Relaxed structures: HfTaN2

A uniaxial stress strained HfTaN2 along [001]. Positive strain is tensile. Indices refer to the conventional cell of the ordered crystal (Amm2). On the hexagonal axes of the simpler crystal in which Hf and Ta aren't told apart, [001] is of the type <10-10>. The atoms and the rest of the lattice relaxed, so that the only stress is the imposed one.

HfTaN2 (Amm2), relaxed in r2SCAN:
{"group": "Amm2", "cell": {"a": 5.527, "b": 9.115, "c": 5.272}, "sites": [["Hf", "2b", 0.5, 0, 0.3324], ["Hf", "4d", 0, 0.1675, 0.5002], ["N", "4c", 0.2528, 0, 0.6755], ["N", "8f", 0.2531, 0.167, 0.1624], ["Ta", "2a", 0, 0, 0.9974], ["Ta", "4e", 0.5, 0.1658, 0.8347]]}

HfTaN2 (Amm2), +1% uniaxial strain along [001], relaxed in PBEsol:
{"group": "Amm2", "cell": {"a": 5.468, "b": 9.061, "c": 5.299}, "sites": [["Hf", "2b", 0.5, 0, 0.3336], ["Hf", "4d", 0, 0.167, 0.4993], ["N", "4c", 0.2528, 0, 0.6764], ["N", "8f", 0.2532, 0.1669, 0.1618], ["Ta", "2a", 0, 0, 0.9989], ["Ta", "4e", 0.5, 0.1663, 0.8342]]}

HfTaN2 (Amm2), +1% uniaxial strain along [001], relaxed in r2SCAN:
{"group": "Amm2", "cell": {"a": 5.516, "b": 9.095, "c": 5.324}, "sites": [["Hf", "2b", 0.5, 0, 0.3324], ["Hf", "4d", 0, 0.1679, 0.5001], ["N", "4c", 0.2527, 0, 0.6755], ["N", "8f", 0.2532, 0.167, 0.1625], ["Ta", "2a", 0, 0, 0.9965], ["Ta", "4e", 0.5, 0.1654, 0.8351]]}

HfTaN2 (Amm2), +2% uniaxial strain along [001], relaxed in PBEsol:
{"group": "Amm2", "cell": {"a": 5.455, "b": 9.042, "c": 5.352}, "sites": [["Hf", "2b", 0.5, 0, 0.3338], ["Hf", "4d", 0, 0.1672, 0.499], ["N", "4c", 0.2527, 0, 0.6765], ["N", "8f", 0.2532, 0.1669, 0.1619], ["Ta", "2a", 0, 0, 0.9983], ["Ta", "4e", 0.5, 0.166, 0.8347]]}

HfTaN2 (Amm2), +2% uniaxial strain along [001], relaxed in r2SCAN:
{"group": "Amm2", "cell": {"a": 5.505, "b": 9.075, "c": 5.377}, "sites": [["Hf", "2b", 0.5, 0, 0.3323], ["Hf", "4d", 0, 0.1683, 0.5002], ["N", "4c", 0.2525, 0, 0.6755], ["N", "8f", 0.2533, 0.1669, 0.1625], ["Ta", "2a", 0, 0, 0.9956], ["Ta", "4e", 0.5, 0.1652, 0.8353]]}

HfTaN2 (Amm2), +3% uniaxial strain along [001], relaxed in PBEsol:
{"group": "Amm2", "cell": {"a": 5.442, "b": 9.024, "c": 5.404}, "sites": [["Hf", "2b", 0.5, 0, 0.3339], ["Hf", "4d", 0, 0.1675, 0.4989], ["N", "4c", 0.2526, 0, 0.6765], ["N", "8f", 0.2532, 0.1669, 0.1619], ["Ta", "2a", 0, 0, 0.9978], ["Ta", "4e", 0.5, 0.1658, 0.8349]]}

HfTaN2 (Amm2), +3% uniaxial strain along [001], relaxed in r2SCAN:
{"group": "Amm2", "cell": {"a": 5.494, "b": 9.057, "c": 5.43}, "sites": [["Hf", "2b", 0.5, 0, 0.3319], ["Hf", "4d", 0, 0.1687, 0.5006], ["N", "4c", 0.2524, 0, 0.6755], ["N", "8f", 0.2533, 0.1669, 0.1626], ["Ta", "2a", 0, 0, 0.9951], ["Ta", "4e", 0.5, 0.1649, 0.8352]]}

HfTaN2 (Amm2), +3% uniaxial strain along [001], other dimensions held, relaxed in PBEsol:
{"group": "Amm2", "cell": {"a": 5.481, "b": 9.082, "c": 5.404}, "sites": [["Hf", "2b", 0.5, 0, 0.3332], ["Hf", "4d", 0, 0.1675, 0.4995], ["N", "4c", 0.2527, 0, 0.6767], ["N", "8f", 0.2533, 0.1669, 0.1618], ["Ta", "2a", 0, 0, 0.998], ["Ta", "4e", 0.5, 0.1658, 0.8346]]}

HfTaN2 (Amm2), +3% uniaxial strain along [001], other dimensions held, relaxed in r2SCAN:
{"group": "Amm2", "cell": {"a": 5.527, "b": 9.115, "c": 5.43}, "sites": [["Hf", "2b", 0.5, 0, 0.3314], ["Hf", "4d", 0, 0.1688, 0.501], ["N", "4c", 0.2526, 0, 0.6756], ["N", "8f", 0.2534, 0.1669, 0.1625], ["Ta", "2a", 0, 0, 0.9949], ["Ta", "4e", 0.5, 0.1648, 0.8352]]}
